Relaxed structures: Ga3Al2Sb5

Films of Ga3Al2Sb5 with (11-20) faces were cut to different thicknesses. Each has the bulk's composition, and bare surfaces. Indices refer to the conventional cell of the ordered crystal (R3m). On the cubic axes of the simpler crystal in which Al and Ga aren't told apart, (11-20) is of the type {110}. The in-plane lattice was held at the bulk's, and all atoms relaxed.

Ga3Al2Sb5 (R3m), relaxed in PBE:
{"group": "R3m", "cell": {"a": 4.399, "c": 53.806}, "sites": [["Al", "3a", 0, 0, 0.4001], ["Al", "3a", 0, 0, 0.9999], ["Ga", "3a", 0, 0, 0.2], ["Ga", "3a", 0, 0, 0.5999], ["Ga", "3a", 0, 0, 0.8001], ["Sb", "3a", 0, 0, 0.05], ["Sb", "3a", 0, 0, 0.2499], ["Sb", "3a", 0, 0, 0.4501], ["Sb", "3a", 0, 0, 0.6499], ["Sb", "3a", 0, 0, 0.8501]]}

The (11-20) surface of Ga3Al2Sb5 (R3m), 4.4 Å film, relaxed in PBE:
20
Lattice="18.1143 0 0 -1.0681 7.5434 0 0 0 15.1993" pbc="T T F"
Sb 16.896 1.29 6.209
Sb 9.412 2.824 6.216
Sb 1.96 4.342 6.205
Sb 12.627 5.808 6.22
Sb 5.146 7.365 6.209
Ga 14.562 0.556 7.296
Ga 7.071 2.116 7.302
Al -0.345 3.567 7.328
Ga 10.281 5.111 7.305
Al 2.826 6.624 7.328
Ga 10.815 1.339 7.895
Al 3.36 2.852 7.872
Ga 14.028 4.328 7.903
Ga 6.537 5.887 7.898
Al -0.879 7.339 7.871
Sb 2.494 0.57 8.994
Sb 13.161 2.036 8.979
Sb 5.68 3.593 8.99
Sb 16.362 5.062 8.991
Sb 8.878 6.596 8.983

The (11-20) surface of Ga3Al2Sb5 (R3m), 6.6 Å film, relaxed in PBE:
30
Lattice="18.1143 0 0 -1.0681 7.5434 0 0 0 17.3986" pbc="T T F"
Sb 17.079 1.113 6.247
Sb 9.608 2.617 6.243
Sb 2.16 4.117 6.239
Sb 12.808 5.636 6.248
Sb 5.355 7.129 6.238
Ga 14.553 0.586 6.948
Ga 7.08 2.086 6.928
Ga 10.277 5.114 6.937
Al -0.347 3.587 6.991
Al 2.841 6.595 6.97
Al 17.91 0.245 8.699
Sb 2.507 0.56 8.699
Ga 10.422 1.739 8.699
Sb 13.138 2.064 8.699
Al 2.977 3.256 8.699
Sb 5.688 3.558 8.699
Ga 13.629 4.75 8.699
Sb 16.346 5.097 8.699
Ga 6.164 6.247 8.699
Sb 8.877 6.589 8.699
Al -0.347 3.587 10.408
Al 2.841 6.595 10.428
Ga 14.553 0.586 10.45
Ga 7.08 2.086 10.47
Ga 10.277 5.114 10.462
Sb 17.079 1.113 11.152
Sb 9.608 2.617 11.156
Sb 2.16 4.117 11.16
Sb 12.808 5.636 11.151
Sb 5.355 7.129 11.16

The (11-20) surface of Ga3Al2Sb5 (R3m), 8.8 Å film, relaxed in PBE:
40
Lattice="18.1143 0 0 -1.0681 7.5434 0 0 0 19.5979" pbc="T T F"
Sb 17.074 1.113 6.203
Sb 9.61 2.618 6.207
Sb 2.157 4.129 6.197
Sb 12.813 5.633 6.218
Sb 5.352 7.137 6.207
Ga 14.6 0.528 7.045
Ga 7.131 2.04 7.033
Ga 10.33 5.058 7.04
Al -0.294 3.528 7.091
Al 2.893 6.548 7.072
Al 17.982 0.149 8.557
Ga 10.522 1.636 8.56
Al 3.06 3.165 8.552
Ga 13.721 4.65 8.57
Ga 6.265 6.157 8.562
Sb 2.553 0.504 8.773
Sb 13.2 2 8.773
Sb 5.741 3.506 8.774
Sb 16.403 5.035 8.779
Sb 8.94 6.527 8.776
Sb 16.937 1.263 10.819
Sb 9.474 2.755 10.822
Sb 2.019 4.276 10.825
Sb 12.666 5.772 10.825
Sb 5.207 7.277 10.823
Ga 14.255 0.878 11.028
Ga 6.799 2.386 11.036
Al 17.448 3.921 11.041
Ga 9.988 5.408 11.038
Al 2.526 6.937 11.046
Al 3.427 2.777 12.526
Al -0.828 7.299 12.507
Ga 10.864 1.286 12.558
Ga 14.066 4.3 12.553
Ga 6.597 5.812 12.565
Sb 2.691 0.357 13.401
Sb 13.347 1.862 13.38
Sb 5.886 3.365 13.39
Sb 16.54 4.885 13.394
Sb 9.076 6.39 13.391
